Computed properties of VTiN2 (P-3m1)

This crystal was derived from VMoN2 (P-3m1; itself made from MoN by substitution) by replacing Mo by Ti.

The geometry is from PBEsol (GPAW, 850 eV cutoff) under symmetry constraints. Single-point runs followed with r2SCAN (Quantum ESPRESSO) and LDA (ABINIT). Values from the machine-learned potential MACE-MPA-0 follow a separate relaxation.

Computing times, on virtual CPUs of a shared Intel Xeon server
Method | k-points | One run
PBEsol (GPAW) | 15×15×7 | 5.1 min on 2 CPUs
LDA (ABINIT) | 15×15×7 | not given
r2SCAN (Quantum ESPRESSO) | 15×15×7 | not given
MACE-MPA-0 | n/a | 1.3 s on 1 CPU
One run is the wall time to compute the 4-atom cell from scratch, at fixed geometry with those k-points, plus any analysis of its bands, orbitals and charges, which differs between methods.

The density of states is a broadened average over interpolated bands, and can be 20% or more from the value at the Fermi level itself. The spins were started parallel, and another order may lie lower.

The crystal is trigonal, P-3m1 (No. 164), with a = 2.834 Å, c = 5.231 Å. Its sites are N 2d (2/3, 1/3, 0.257); V 1b (0, 0, 1/2); Ti 1a (0, 0, 0).

At 0 K, local-orbital LDA in the program SIESTA finds no imaginary vibration at the zone centre.

Formation energy (eV/atom): PBEsol gives −1.376, MACE-MPA-0 gives −1.253
Spin moment per atom (μB): PBEsol gives 0.07, r2SCAN gives 0.37, LDA gives 0.00
Volume per atom (Å³): PBEsol gives 9.09, MACE-MPA-0 gives 9.29
Bulk modulus (GPa): MACE-MPA-0 gives 299
Density of states at E_F (states/eV per atom): PBEsol gives 0.77, r2SCAN gives 0.34, LDA gives 0.79
Shear modulus (GPa): MACE-MPA-0 gives 140
Debye temperature from elasticity (K): MACE-MPA-0 gives 787
Highest phonon at Γ (cm⁻¹): MACE-MPA-0 gives 519

It has no band gap in PBEsol, and the states at the Fermi level are mainly V d and Ti d. In ABINIT, PBEsol gives a spin moment per atom of 0.13 μB and a density of states at E_F of 0.70 states/eV per atom. Local-orbital LDA in the program SIESTA disagrees on the shear modulus, giving 203 GPa.